Crystal record: La2SnO2 (I4/mmm)

The starting structure is a calculated one from the Alexandria database (agm002937886).

The geometry is from r2SCAN (our DFT code, 500 eV cutoff) under symmetry constraints. Values from the hybrid HSE06 (our DFT code), PBEsol (our DFT code) and the hybrid HISS+SOC (our DFT code) follow a separate relaxation.

Computing times, on virtual CPUs of a shared AMD EPYC server
Method | k-points | One run
r2SCAN (our DFT code) | 10×10×10 | 55 s on 1 CPU
r2SCAN (VASP) | 10×10×10 | not given
PBEsol (our DFT code) | 10×10×10 | 52 s on 1 CPU
v2-sregTM (VASP) | 10×10×10 | not given
r2SCAN+SOC (our DFT code) | 10×10×10 | 1.9 min on 1 CPU
HISS+SOC (our DFT code) | 8×8×8 | 2.6 min on 16 CPUs
HSE06 (our DFT code) | 8×8×8 | 49 s on 6 CPUs
One run is the wall time to compute the 5-atom cell from scratch, at fixed geometry with those k-points, plus any analysis of its bands, orbitals and charges, which differs between methods.

A machine-learned potential finds that this structure, once disturbed, distorts and gains at least 12 meV per atom. HSE06 tends to make a metal's bands too wide and its moments too large, so a GGA is often nearer to measurement. HISS+SOC tends to make a metal's bands too wide and its moments too large, so a GGA is often nearer to measurement. HISS is a doubly range-separated hybrid on PBE, with exact exchange only at middle range. The density of states is a broadened average over interpolated bands, and can be 20% or more from the value at the Fermi level itself.

Property | r2SCAN | HSE06 | PBEsol | HISS+SOC
Formation energy (eV/atom) | −2.748 | −2.633 | −2.571 | n/a
Volume per atom (Å³) | 23.94 | 23.87 | 23.05 | 23.85
Bulk modulus (GPa) | n/a | 58 | 57 | n/a
Density of states at E_F (states/eV per atom) | 0.35 | 0.22 | 0.46 | 0.19
Shear modulus (GPa) | n/a | 34 | 31 | n/a
Debye temperature from elasticity (K) | n/a | 274 | 262 | n/a

It has no band gap in r2SCAN, and the states at the Fermi level are mainly Sn p. It has none in HISS+SOC or HSE06 either.

At 0 K, PBEsol finds no imaginary vibration at the zone centre, though the machine-learned potential MACE-MPA-0 finds it unstable, with imaginary vibration in a supercell of 20 atoms (down to 41i cm⁻¹).

data_La2SnO2
_symmetry_space_group_name_H-M 'I4/mmm'
_symmetry_Int_Tables_number 139
_cell_length_a 4.013
_cell_length_b 4.013
_cell_length_c 14.861
_cell_angle_alpha 90
_cell_angle_beta 90
_cell_angle_gamma 90
loop_
_atom_site_label
_atom_site_fract_x
_atom_site_fract_y
_atom_site_fract_z
O1 0 0.5 0.25
Sn1 0 0 0
La1 0 0 0.3334